Computed properties of FeCoRuGe (F-43m)

FeCoRuGe was derived from FeCo2Ge (Fm-3m) by making a 1 + 1 superlattice of Co and Ru (111) planes.

We optimised the atoms and lattice with plane-wave r2SCAN in our DFT code, keeping the symmetry. For comparison we relaxed it with the hybrid HSE06 (our DFT code) and PBEsol (our DFT code).

Computing times, on virtual CPUs of a shared AMD EPYC server
Method | k-points | One run
r2SCAN (our DFT code) | 12×12×12 | 53 s on 1 CPU
r2SCAN (VASP) | 12×12×12 | not given
PBEsol (our DFT code) | 12×12×12 | 36 s on 1 CPU
TM (VASP) | 12×12×12 | not given
r2SCAN (our DFT code, second run) | 12×12×12 | 29 s on 1 CPU
HSE06 (our DFT code) | 11×11×11 | 47 s on 12 CPUs
HISS (our DFT code) | 11×11×11 | 79 s on 12 CPUs
RPA@PBEsol (VASP) | n/a | not given
PBEsol+DMFT (w2dynamics) | 10×10×10 | not given
One run is the wall time to compute the 4-atom cell from scratch, at fixed geometry with those k-points, plus any analysis of its bands, orbitals and charges, which differs between methods. The RPA's time for a cell covers about twenty starts of its program, on the primitive cell and several k-meshes, which count as one run. DMFT's k-points and times are for primitive cells, which can have fewer atoms, and one run covers its bands and all the iterations of its loop.

HSE06 tends to make a metal's bands too wide and its moments too large, so a GGA is often nearer to measurement. The density of states is a broadened average over interpolated bands, and can be 20% or more from the value at the Fermi level itself. Bulk FeCoRuGe (1 + 1 superlattice) was computed with parallel spins. At its relaxed geometry under PBEsol, one antiparallel start ends about 90 meV per magnetic atom higher, and no other order was tried.

The crystal is cubic (F-43m). Its primitive cell in extended XYZ format, in Å:
4
Lattice="4.1374 0 0 -2.0687 3.5831 0 2.0687 1.1944 3.3782" pbc="T T T"
Fe 0 0 0
Ru 2.069 3.583 2.534
Co 2.069 1.194 0.845
Ge 0 2.389 1.689

Property | r2SCAN | HSE06 | PBEsol
Formation energy (eV/atom) | −0.205 | −0.410 | −0.143
Spin moment per atom (μB) | 1.25 | 1.25 | 1.15
Volume per atom (Å³) | 12.52 | 12.62 | 12.20
Bulk modulus (GPa) | 223 | 210 | 228
Density of states within 0.4 eV of E_F (states/eV per atom) | 0.27 | 0.16 | 0.84

It has no band gap in r2SCAN. It has none in HSE06 or HISS either. Dynamical mean-field theory (PBEsol+DMFT in w2dynamics; U = 7.3 eV and J = 0.88 eV on Co d; U = 6.6 eV and J = 0.82 eV on Fe d; U = 4.7 eV and J = 0.62 eV on Ru d) describes the paramagnet at 600 K. Such results depend on U and J. The paramagnet is a bad metal, in which d electrons of Fe scatter too strongly to form quasiparticles, so it has no mass enhancement. It has unscreened d moments of up to 2.7 μB.

The measured lattice constant a is 5.87 Å (quoted by Bainsla et al., 2016), while r2SCAN gives 5.851 Å. The measured volume per atom is 12.64 Å³ at 295 K (quoted by Bainsla et al., 2016), while r2SCAN gives 12.52 Å³. The measured saturation moment per atom is 1.25 μB at 5 K (quoted by Bainsla et al., 2016; it includes the orbital moment), while r2SCAN gives 1.25 μB.

At 0 K, PBEsol finds no imaginary vibration at the zone centre. The RPA's numerical error is about 5 meV per atom in a crystal with a clear gap and 15 in one without (40 in a magnetic metal), or at times three times that, so it doesn't resolve smaller differences. Its formation energies count from magnetic elements whose own energies can be 0.1 to 0.2 eV per atom off. In RPA@PBEsol (VASP), at the r2SCAN geometry and so with some strain energy, this crystal's formation energy from the elements is −0.190 eV/atom.